Relaxed structures: Mg5ZnSe3Te3

Biaxial strain was applied to Mg5ZnSe3Te3 in the (11-20) plane. Positive strain is tensile. The atoms and the rest of the lattice relaxed, so that the only stress is the imposed one.

Mg5ZnSe3Te3 (P3m1), relaxed in HSE06 (VASP):
{"group": "P3m1", "cell": {"a": 4.354, "c": 21.274}, "sites": [["Mg", "1a", 0, 0, 0.1621], ["Mg", "1a", 0, 0, 0.8245], ["Mg", "1b", "1/3", "2/3", 0.0067], ["Mg", "1b", "1/3", "2/3", 0.3444], ["Mg", "1b", "1/3", "2/3", 0.6691], ["Se", "1a", 0, 0, 0.0411], ["Se", "1a", 0, 0, 0.3779], ["Se", "1a", 0, 0, 0.7035], ["Te", "1b", "1/3", "2/3", 0.2126], ["Te", "1b", "1/3", "2/3", 0.5369], ["Te", "1b", "1/3", "2/3", 0.875], ["Zn", "1a", 0, 0, 0.4943]]}

Mg5ZnSe3Te3 (P3m1), relaxed in BLYP (SIESTA):
{"group": "P3m1", "cell": {"a": 4.468, "c": 21.824}, "sites": [["Mg", "1a", 0, 0, 0.1624], ["Mg", "1a", 0, 0, 0.8256], ["Mg", "1b", "1/3", "2/3", 0.006], ["Mg", "1b", "1/3", "2/3", 0.3431], ["Mg", "1b", "1/3", "2/3", 0.6695], ["Se", "1a", 0, 0, 0.0413], ["Se", "1a", 0, 0, 0.3773], ["Se", "1a", 0, 0, 0.7045], ["Te", "1b", "1/3", "2/3", 0.2116], ["Te", "1b", "1/3", "2/3", 0.5376], ["Te", "1b", "1/3", "2/3", 0.8747], ["Zn", "1a", 0, 0, 0.4944]]}

Mg5ZnSe3Te3 (P3m1), -1.5% biaxial strain in the (11-20) plane, relaxed in HSE06 (VASP):
{"group": "Cm", "cell": {"a": 7.429, "b": 4.42, "c": 20.954, "beta": 90.0}, "sites": [["Mg", "2a", 0.0001, 0, 0.8249], ["Mg", "2a", 0.0002, 0, 0.1623], ["Mg", "2a", 0.3323, 0, 0.0074], ["Mg", "2a", 0.3325, 0, 0.67], ["Mg", "2a", 0.3328, 0, 0.3451], ["Se", "2a", 0.4952, 0.5, 0.0403], ["Se", "2a", 0.4954, 0.5, 0.7028], ["Se", "2a", 0.4956, 0.5, 0.3771], ["Te", "2a", 0.3381, 0, 0.5367], ["Te", "2a", 0.3383, 0, 0.8746], ["Te", "2a", 0.3385, 0, 0.2121], ["Zn", "2a", 0.0011, 0, 0.4947]]}

Mg5ZnSe3Te3 (P3m1), -1.5% biaxial strain in the (11-20) plane, relaxed in PBEsol (VASP):
{"group": "Cm", "cell": {"a": 7.401, "b": 4.409, "c": 20.878, "beta": 90.0}, "sites": [["Mg", "2a", 0.0009, 0, 0.1626], ["Mg", "2a", 0.0012, 0, 0.8242], ["Mg", "2a", 0.3317, 0, 0.3462], ["Mg", "2a", 0.3321, 0, 0.0077], ["Mg", "2a", 0.3323, 0, 0.6693], ["Se", "2a", 0.4941, 0.5, 0.3778], ["Se", "2a", 0.4946, 0.5, 0.0402], ["Se", "2a", 0.4947, 0.5, 0.7018], ["Te", "2a", 0.3382, 0, 0.5356], ["Te", "2a", 0.3395, 0, 0.2131], ["Te", "2a", 0.3397, 0, 0.8747], ["Zn", "2a", 0.001, 0, 0.4947]]}

Mg5ZnSe3Te3 (P3m1), -1.5% biaxial strain in the (11-20) plane, relaxed in r2SCAN (VASP):
{"group": "Cm", "cell": {"a": 7.417, "b": 4.413, "c": 20.963, "beta": 90.0}, "sites": [["Mg", "2a", 0.332, 0, 0.0073], ["Mg", "2a", 0.3324, 0, 0.6696], ["Mg", "2a", 0.3328, 0, 0.3454], ["Mg", "2a", 0.4998, 0.5, 0.8246], ["Mg", "2a", 0.4998, 0.5, 0.1623], ["Se", "2a", 0.4948, 0.5, 0.0404], ["Se", "2a", 0.4952, 0.5, 0.7027], ["Se", "2a", 0.4956, 0.5, 0.3775], ["Te", "2a", 0.338, 0, 0.8746], ["Te", "2a", 0.3381, 0, 0.2125], ["Te", "2a", 0.3391, 0, 0.5364], ["Zn", "2a", 0.0023, 0, 0.4946]]}

Mg5ZnSe3Te3 (P3m1), -1.5% biaxial strain in the (11-20) plane, relaxed in BLYP (SIESTA):
{"group": "Cm", "cell": {"a": 7.623, "b": 4.526, "c": 21.497, "beta": 90.0}, "sites": [["Mg", "2a", 0.3325, 0, 0.3435], ["Mg", "2a", 0.3326, 0, 0.6701], ["Mg", "2a", 0.3328, 0, 0.0066], ["Mg", "2a", 0.4998, 0.5, 0.1626], ["Mg", "2a", 0.4999, 0.5, 0.8259], ["Se", "2a", 0.4961, 0.5, 0.3767], ["Se", "2a", 0.4963, 0.5, 0.704], ["Se", "2a", 0.4965, 0.5, 0.0407], ["Te", "2a", 0.3373, 0, 0.2112], ["Te", "2a", 0.3374, 0, 0.8744], ["Te", "2a", 0.3377, 0, 0.5375], ["Zn", "2a", 0.001, 0, 0.4948]]}

Mg5ZnSe3Te3 (P3m1), -0.75% biaxial strain in the (11-20) plane, relaxed in HSE06 (VASP):
{"group": "Cm", "cell": {"a": 7.485, "b": 4.386, "c": 21.114, "beta": 90.0}, "sites": [["Mg", "2a", 0.3324, 0, 0.007], ["Mg", "2a", 0.333, 0, 0.6696], ["Mg", "2a", 0.3334, 0, 0.3447], ["Mg", "2a", 0.4996, 0.5, 0.8247], ["Mg", "2a", 0.4996, 0.5, 0.1622], ["Se", "2a", 0.4973, 0.5, 0.0406], ["Se", "2a", 0.4978, 0.5, 0.7032], ["Se", "2a", 0.4983, 0.5, 0.3775], ["Te", "2a", 0.3352, 0, 0.8748], ["Te", "2a", 0.3353, 0, 0.2124], ["Te", "2a", 0.3365, 0, 0.5368], ["Zn", "2a", 0.0015, 0, 0.4945]]}

Mg5ZnSe3Te3 (P3m1), -0.75% biaxial strain in the (11-20) plane, relaxed in PBEsol (VASP):
{"group": "Cm", "cell": {"a": 7.458, "b": 4.372, "c": 21.036, "beta": 90.0}, "sites": [["Mg", "2a", 0.0003, 0, 0.1625], ["Mg", "2a", 0.0004, 0, 0.824], ["Mg", "2a", 0.3328, 0, 0.0072], ["Mg", "2a", 0.3329, 0, 0.3458], ["Mg", "2a", 0.3329, 0, 0.6688], ["Se", "2a", 0.4975, 0.5, 0.3783], ["Se", "2a", 0.4975, 0.5, 0.0406], ["Se", "2a", 0.4976, 0.5, 0.7022], ["Te", "2a", 0.3355, 0, 0.5357], ["Te", "2a", 0.3362, 0, 0.2133], ["Te", "2a", 0.3362, 0, 0.8748], ["Zn", "2a", 0.0003, 0, 0.4946]]}

Mg5ZnSe3Te3 (P3m1), -0.75% biaxial strain in the (11-20) plane, relaxed in r2SCAN (VASP):
{"group": "Cm", "cell": {"a": 7.474, "b": 4.379, "c": 21.123, "beta": 90.0}, "sites": [["Mg", "2a", 0.3316, 0, 0.007], ["Mg", "2a", 0.3328, 0, 0.6691], ["Mg", "2a", 0.3338, 0, 0.345], ["Mg", "2a", 0.4989, 0.5, 0.8244], ["Mg", "2a", 0.4991, 0.5, 0.1623], ["Se", "2a", 0.4965, 0.5, 0.0409], ["Se", "2a", 0.4976, 0.5, 0.703], ["Se", "2a", 0.4987, 0.5, 0.3779], ["Te", "2a", 0.3346, 0, 0.8749], ["Te", "2a", 0.3348, 0, 0.2128], ["Te", "2a", 0.3382, 0, 0.5364], ["Zn", "2a", 0.0035, 0, 0.4943]]}

Mg5ZnSe3Te3 (P3m1), -0.75% biaxial strain in the (11-20) plane, relaxed in BLYP (SIESTA):
{"group": "Cm", "cell": {"a": 7.681, "b": 4.496, "c": 21.661, "beta": 90.0}, "sites": [["Mg", "2a", 0.0001, 0, 0.1625], ["Mg", "2a", 0.3328, 0, 0.0063], ["Mg", "2a", 0.333, 0, 0.6698], ["Mg", "2a", 0.3331, 0, 0.3433], ["Mg", "2a", 0.5, 0.5, 0.8257], ["Se", "2a", 0.4981, 0.5, 0.041], ["Se", "2a", 0.4982, 0.5, 0.7043], ["Se", "2a", 0.4983, 0.5, 0.377], ["Te", "2a", 0.3353, 0, 0.5375], ["Te", "2a", 0.3353, 0, 0.8746], ["Te", "2a", 0.3354, 0, 0.2114], ["Zn", "2a", 0.0003, 0, 0.4946]]}

Mg5ZnSe3Te3 (P3m1), +0.75% biaxial strain in the (11-20) plane, relaxed in HSE06 (VASP):
{"group": "Cm", "cell": {"a": 7.598, "b": 4.324, "c": 21.433, "beta": 90.0}, "sites": [["Mg", "2a", 0.1663, 0.5, 0.9936], ["Mg", "2a", 0.1664, 0.5, 0.3313], ["Mg", "2a", 0.1666, 0.5, 0.6559], ["Mg", "2a", 0.4998, 0.5, 0.1756], ["Mg", "2a", 0.4999, 0.5, 0.838], ["Se", "2a", 0.498, 0.5, 0.9586], ["Se", "2a", 0.4981, 0.5, 0.2962], ["Se", "2a", 0.4983, 0.5, 0.6218], ["Te", "2a", 0.1687, 0.5, 0.1249], ["Te", "2a", 0.1687, 0.5, 0.7872], ["Te", "2a", 0.1688, 0.5, 0.4631], ["Zn", "2a", 0.0005, 0, 0.5059]]}

Mg5ZnSe3Te3 (P3m1), +0.75% biaxial strain in the (11-20) plane, relaxed in PBEsol (VASP):
{"group": "Cm", "cell": {"a": 7.57, "b": 4.306, "c": 21.354, "beta": 90.0}, "sites": [["Mg", "2a", 0.0001, 0, 0.8377], ["Mg", "2a", 0.0001, 0, 0.1763], ["Mg", "2a", 0.1663, 0.5, 0.9935], ["Mg", "2a", 0.1663, 0.5, 0.3321], ["Mg", "2a", 0.1663, 0.5, 0.6548], ["Se", "2a", 0.4978, 0.5, 0.9586], ["Se", "2a", 0.4978, 0.5, 0.6209], ["Se", "2a", 0.4978, 0.5, 0.2972], ["Te", "2a", 0.1687, 0.5, 0.4641], ["Te", "2a", 0.1691, 0.5, 0.7862], ["Te", "2a", 0.1691, 0.5, 0.1248], ["Zn", "2a", 0.0003, 0, 0.5058]]}

Mg5ZnSe3Te3 (P3m1), +0.75% biaxial strain in the (11-20) plane, relaxed in r2SCAN (VASP):
{"group": "Cm", "cell": {"a": 7.587, "b": 4.318, "c": 21.442, "beta": 90.0}, "sites": [["Mg", "2a", 0.1662, 0.5, 0.9935], ["Mg", "2a", 0.1663, 0.5, 0.3317], ["Mg", "2a", 0.1665, 0.5, 0.6556], ["Mg", "2a", 0.4997, 0.5, 0.1759], ["Mg", "2a", 0.4998, 0.5, 0.8378], ["Se", "2a", 0.4978, 0.5, 0.9583], ["Se", "2a", 0.498, 0.5, 0.2964], ["Se", "2a", 0.4981, 0.5, 0.6214], ["Te", "2a", 0.1686, 0.5, 0.1248], ["Te", "2a", 0.1686, 0.5, 0.7868], ["Te", "2a", 0.1693, 0.5, 0.4636], ["Zn", "2a", 0.0011, 0, 0.5062]]}

Mg5ZnSe3Te3 (P3m1), +0.75% biaxial strain in the (11-20) plane, relaxed in BLYP (SIESTA):
{"group": "Cm", "cell": {"a": 7.797, "b": 4.441, "c": 21.988, "beta": 90.0}, "sites": [["Mg", "2a", 0.1664, 0.5, 0.6573], ["Mg", "2a", 0.1667, 0.5, 0.3307], ["Mg", "2a", 0.1667, 0.5, 0.9943], ["Mg", "2a", 0.4996, 0.5, 0.8378], ["Mg", "2a", 0.4998, 0.5, 0.1745], ["Se", "2a", 0.4984, 0.5, 0.6224], ["Se", "2a", 0.4986, 0.5, 0.2951], ["Se", "2a", 0.4986, 0.5, 0.9585], ["Te", "2a", 0.1681, 0.5, 0.7884], ["Te", "2a", 0.1683, 0.5, 0.1252], ["Te", "2a", 0.1685, 0.5, 0.4623], ["Zn", "2a", 0.0003, 0, 0.5057]]}

Mg5ZnSe3Te3 (P3m1), +1.5% biaxial strain in the (11-20) plane, relaxed in HSE06 (VASP):
{"group": "Cm", "cell": {"a": 7.655, "b": 4.297, "c": 21.592, "beta": 90.0}, "sites": [["Mg", "2a", 0.1661, 0.5, 0.3316], ["Mg", "2a", 0.1662, 0.5, 0.9939], ["Mg", "2a", 0.1663, 0.5, 0.6561], ["Mg", "2a", 0.4998, 0.5, 0.1757], ["Mg", "2a", 0.4999, 0.5, 0.8381], ["Se", "2a", 0.4964, 0.5, 0.296], ["Se", "2a", 0.4965, 0.5, 0.9583], ["Se", "2a", 0.4965, 0.5, 0.6214], ["Te", "2a", 0.1703, 0.5, 0.463], ["Te", "2a", 0.1706, 0.5, 0.1247], ["Te", "2a", 0.1707, 0.5, 0.7871], ["Zn", "2a", 0.0005, 0, 0.5061]]}

Mg5ZnSe3Te3 (P3m1), +1.5% biaxial strain in the (11-20) plane, relaxed in PBEsol (VASP):
{"group": "Cm", "cell": {"a": 7.627, "b": 4.276, "c": 21.513, "beta": 90.0}, "sites": [["Mg", "2a", 0.0001, 0, 0.8378], ["Mg", "2a", 0.0001, 0, 0.1764], ["Mg", "2a", 0.166, 0.5, 0.9938], ["Mg", "2a", 0.1661, 0.5, 0.3325], ["Mg", "2a", 0.1661, 0.5, 0.6551], ["Se", "2a", 0.4959, 0.5, 0.9582], ["Se", "2a", 0.4959, 0.5, 0.6205], ["Se", "2a", 0.496, 0.5, 0.2969], ["Te", "2a", 0.1707, 0.5, 0.4641], ["Te", "2a", 0.1712, 0.5, 0.786], ["Te", "2a", 0.1712, 0.5, 0.1247], ["Zn", "2a", 0.0008, 0, 0.506]]}

Mg5ZnSe3Te3 (P3m1), +1.5% biaxial strain in the (11-20) plane, relaxed in r2SCAN (VASP):
{"group": "Cm", "cell": {"a": 7.643, "b": 4.291, "c": 21.602, "beta": 90.0}, "sites": [["Mg", "2a", 0, 0, 0.8379], ["Mg", "2a", 0.1662, 0.5, 0.3321], ["Mg", "2a", 0.1663, 0.5, 0.6558], ["Mg", "2a", 0.1664, 0.5, 0.9938], ["Mg", "2a", 0.4999, 0.5, 0.176], ["Se", "2a", 0.4963, 0.5, 0.6211], ["Se", "2a", 0.4964, 0.5, 0.2962], ["Se", "2a", 0.4966, 0.5, 0.958], ["Te", "2a", 0.1701, 0.5, 0.4635], ["Te", "2a", 0.1707, 0.5, 0.1247], ["Te", "2a", 0.1708, 0.5, 0.7866], ["Zn", "2a", 0.0003, 0, 0.5063]]}

Mg5ZnSe3Te3 (P3m1), +1.5% biaxial strain in the (11-20) plane, relaxed in BLYP (SIESTA):
{"group": "Cm", "cell": {"a": 7.855, "b": 4.416, "c": 22.152, "beta": 90.0}, "sites": [["Mg", "2a", 0, 0, 0.8379], ["Mg", "2a", 0.1659, 0.5, 0.9944], ["Mg", "2a", 0.166, 0.5, 0.3309], ["Mg", "2a", 0.1663, 0.5, 0.6576], ["Mg", "2a", 0.4999, 0.5, 0.1745], ["Se", "2a", 0.4967, 0.5, 0.9582], ["Se", "2a", 0.4968, 0.5, 0.2948], ["Se", "2a", 0.497, 0.5, 0.6223], ["Te", "2a", 0.1701, 0.5, 0.4622], ["Te", "2a", 0.1702, 0.5, 0.125], ["Te", "2a", 0.1703, 0.5, 0.7883], ["Zn", "2a", 0.0006, 0, 0.506]]}

Mg5ZnSe3Te3 (P3m1), +1.5% biaxial strain in the (11-20) plane, other dimensions held, relaxed in HSE06 (VASP):
{"group": "Cm", "cell": {"a": 7.655, "b": 4.354, "c": 21.592, "beta": 90.0}, "sites": [["Mg", "2a", 0.0001, 0, 0.1755], ["Mg", "2a", 0.0002, 0, 0.8379], ["Mg", "2a", 0.1662, 0.5, 0.6559], ["Mg", "2a", 0.1663, 0.5, 0.3313], ["Mg", "2a", 0.1668, 0.5, 0.9937], ["Se", "2a", 0.4979, 0.5, 0.6216], ["Se", "2a", 0.4981, 0.5, 0.2961], ["Se", "2a", 0.4985, 0.5, 0.9584], ["Te", "2a", 0.1681, 0.5, 0.4633], ["Te", "2a", 0.169, 0.5, 0.125], ["Te", "2a", 0.169, 0.5, 0.7874], ["Zn", "2a", 0.4998, 0.5, 0.506]]}

Mg5ZnSe3Te3 (P3m1), +1.5% biaxial strain in the (11-20) plane, other dimensions held, relaxed in PBEsol (VASP):
{"group": "Cm", "cell": {"a": 7.627, "b": 4.338, "c": 21.513, "beta": 90.0}, "sites": [["Mg", "2a", 0, 0, 0.8375], ["Mg", "2a", 0, 0, 0.1761], ["Mg", "2a", 0.1663, 0.5, 0.9936], ["Mg", "2a", 0.1663, 0.5, 0.3322], ["Mg", "2a", 0.1664, 0.5, 0.6549], ["Se", "2a", 0.4979, 0.5, 0.9584], ["Se", "2a", 0.498, 0.5, 0.297], ["Se", "2a", 0.498, 0.5, 0.6207], ["Te", "2a", 0.1687, 0.5, 0.4643], ["Te", "2a", 0.1689, 0.5, 0.7864], ["Te", "2a", 0.169, 0.5, 0.125], ["Zn", "2a", 0.0005, 0, 0.5059]]}

Mg5ZnSe3Te3 (P3m1), +1.5% biaxial strain in the (11-20) plane, other dimensions held, relaxed in r2SCAN (VASP):
{"group": "Cm", "cell": {"a": 7.643, "b": 4.348, "c": 21.602, "beta": 90.0}, "sites": [["Mg", "2a", 0.0003, 0, 0.1758], ["Mg", "2a", 0.0004, 0, 0.8376], ["Mg", "2a", 0.1664, 0.5, 0.6556], ["Mg", "2a", 0.1666, 0.5, 0.3318], ["Mg", "2a", 0.1669, 0.5, 0.9937], ["Se", "2a", 0.498, 0.5, 0.6212], ["Se", "2a", 0.4983, 0.5, 0.2963], ["Se", "2a", 0.4986, 0.5, 0.9581], ["Te", "2a", 0.1672, 0.5, 0.4637], ["Te", "2a", 0.1692, 0.5, 0.125], ["Te", "2a", 0.1693, 0.5, 0.7869], ["Zn", "2a", 0.4987, 0.5, 0.5062]]}

Mg5ZnSe3Te3 (P3m1), +1.5% biaxial strain in the (11-20) plane, other dimensions held, relaxed in BLYP (SIESTA):
{"group": "Cm", "cell": {"a": 7.855, "b": 4.468, "c": 22.152, "beta": 90.0}, "sites": [["Mg", "2a", 0, 0, 0.1744], ["Mg", "2a", 0.0002, 0, 0.8377], ["Mg", "2a", 0.1663, 0.5, 0.3307], ["Mg", "2a", 0.1664, 0.5, 0.6573], ["Mg", "2a", 0.1664, 0.5, 0.9943], ["Se", "2a", 0.4983, 0.5, 0.2949], ["Se", "2a", 0.4983, 0.5, 0.6223], ["Se", "2a", 0.4985, 0.5, 0.9583], ["Te", "2a", 0.1682, 0.5, 0.4624], ["Te", "2a", 0.1687, 0.5, 0.1253], ["Te", "2a", 0.1688, 0.5, 0.7885], ["Zn", "2a", 0, 0, 0.5058]]}
